Orthorhombic V2WGe2Si4 from first principles

V2WGe2Si4 was modelled from Ta2WGe2Si4 (C222; itself made from TaSi2 by substitution) by replacing Ta by V.

Structure relaxed by r2SCAN in our DFT code. Relaxed separately: PBEsol (our DFT code).

Computing times, on virtual CPUs of a shared AMD EPYC server
Method | k-points | One run
r2SCAN (our DFT code) | 8×8×5 | 59 s on 1 CPU
PBEsol (our DFT code) | 8×8×5 | 38 s on 1 CPU
r2SCAN+SOC (VASP) | 8×8×5 | not given
HSE06 (our DFT code) | 8×8×5 | 78 s on 6 CPUs
PBEsol+DMFT (w2dynamics) | 8×8×6 | not given
One run is the wall time to compute the 9-atom cell from scratch, at fixed geometry with those k-points, plus any analysis of its bands, orbitals and charges, which differs between methods. DMFT's k-points and times are for primitive cells, which can have fewer atoms, and one run covers its bands and all the iterations of its loop.

The resistivity is only the part that phonons cause in a perfect, ordered crystal, by the Boltzmann equation with harmonic phonons and no thermal expansion. In tests, half of 74 compounds measured 1.1 to 2 times r2SCAN's value, or 1.2 to 2.1 times PBEsol's, in part from their defects. A quarter measured more, carbides often several times as much, and a few about a third less than was computed. Spin-orbit coupling is left out, and can matter with W: in tests with Ta, W, Re, Ir and Pt, leaving it out put the resistivity 4 to 36% low. The mean over directions is the inverse of the mean conductivity, and is near a polycrystal's value.

Orthorhombic, C222 (No. 21), with a = 4.670 Å, b = 8.058 Å, c = 6.426 Å
Si 8l (0.243, 0.080, 0.159)
Ge 4h (0, 0.166, 1/2)
V 4k (1/4, 3/4, 0.161)
W 2c (0, 1/2, 1/2)

At 0 K, r2SCAN finds no imaginary vibration in a supercell of 162 atoms.

Property | Method and value
Formation energy (eV/atom) | r2SCAN gives −0.245, PBEsol gives −0.386
Volume per atom (Å³) | r2SCAN gives 13.44, PBEsol gives 13.35
Resistivity from phonons at 300 K (mean over directions), in μΩ cm | r2SCAN gives 46.7, PBEsol gives 40.7
Bulk modulus (GPa) | PBEsol gives 188

It has no band gap in r2SCAN, and the states at the Fermi level are mainly V d. It has none in HSE06 either. Dynamical mean-field theory (PBEsol+DMFT in w2dynamics; U = 4.9 eV and J = 0.64 eV on V d) describes the paramagnet at 600 K. Such results depend on U and J. The paramagnet is a Fermi liquid. It has a mass enhancement of 1.2 and no large unscreened d moment.